Relaxed structures: FeCo7

One point defect at a time was put into FeCo7: Fe vacancy; Fe-on-Co antisite (next to 12 Co). The perfect cell has 32 atoms. Its lattice was held, and the atoms relaxed.

FeCo7 (Fm-3m), spin-polarized, relaxed in r2SCAN+rVV10:
{"group": "Fm-3m", "cell": {"a": 7.024}, "sites": [["Co", "4b", 0, 0, 0.5], ["Co", "24d", 0, 0.25, 0.25], ["Fe", "4a", 0, 0, 0]]}

A neutral Fe vacancy in FeCo7 (Fm-3m), 32-atom cell, spin-polarized, relaxed in r2SCAN:
{"group": "Pm-3m", "cell": {"a": 7.048}, "sites": [["Co", "1b", 0.5, 0.5, 0.5], ["Co", "3d", 0, 0, 0.5], ["Co", "12i", 0, 0.2446, 0.2446], ["Co", "12j", 0.2491, 0.2491, 0.5], ["Fe", "3c", 0, 0.5, 0.5]]}

A neutral Fe vacancy in FeCo7 (Fm-3m), 32-atom cell, spin-polarized, relaxed in PBEsol:
{"group": "Pm-3m", "cell": {"a": 6.958}, "sites": [["Co", "1b", 0.5, 0.5, 0.5], ["Co", "3d", 0, 0, 0.5], ["Co", "12i", 0, 0.2447, 0.2447], ["Co", "12j", 0.2495, 0.2495, 0.5], ["Fe", "3c", 0, 0.5, 0.5]]}

A neutral Fe vacancy in FeCo7 (Fm-3m), 32-atom cell, spin-polarized, relaxed in r2SCAN+rVV10:
{"group": "Pm-3m", "cell": {"a": 7.024}, "sites": [["Co", "1b", 0.5, 0.5, 0.5], ["Co", "3d", 0, 0, 0.5], ["Co", "12i", 0, 0.2444, 0.2444], ["Co", "12j", 0.249, 0.249, 0.5], ["Fe", "3c", 0, 0.5, 0.5]]}

A neutral Fe-on-Co antisite (next to 12 Co) in FeCo7 (Fm-3m), 32-atom cell, spin-polarized, relaxed in r2SCAN:
{"group": "Pm-3m", "cell": {"a": 7.048}, "sites": [["Co", "3d", 0, 0, 0.5], ["Co", "12i", 0, 0.2501, 0.2501], ["Co", "12j", 0.2483, 0.2483, 0.5], ["Fe", "1a", 0, 0, 0], ["Fe", "1b", 0.5, 0.5, 0.5], ["Fe", "3c", 0, 0.5, 0.5]]}

A neutral Fe-on-Co antisite (next to 12 Co) in FeCo7 (Fm-3m), 32-atom cell, spin-polarized, relaxed in PBEsol:
{"group": "Pm-3m", "cell": {"a": 6.958}, "sites": [["Co", "3d", 0, 0, 0.5], ["Co", "12i", 0, 0.2498, 0.2498], ["Co", "12j", 0.2484, 0.2484, 0.5], ["Fe", "1a", 0, 0, 0], ["Fe", "1b", 0.5, 0.5, 0.5], ["Fe", "3c", 0, 0.5, 0.5]]}

A neutral Fe-on-Co antisite (next to 12 Co) in FeCo7 (Fm-3m), 32-atom cell, spin-polarized, relaxed in r2SCAN+rVV10:
{"group": "Pm-3m", "cell": {"a": 7.024}, "sites": [["Co", "3d", 0, 0, 0.5], ["Co", "12i", 0, 0.25, 0.25], ["Co", "12j", 0.2484, 0.2484, 0.5], ["Fe", "1a", 0, 0, 0], ["Fe", "1b", 0.5, 0.5, 0.5], ["Fe", "3c", 0, 0.5, 0.5]]}
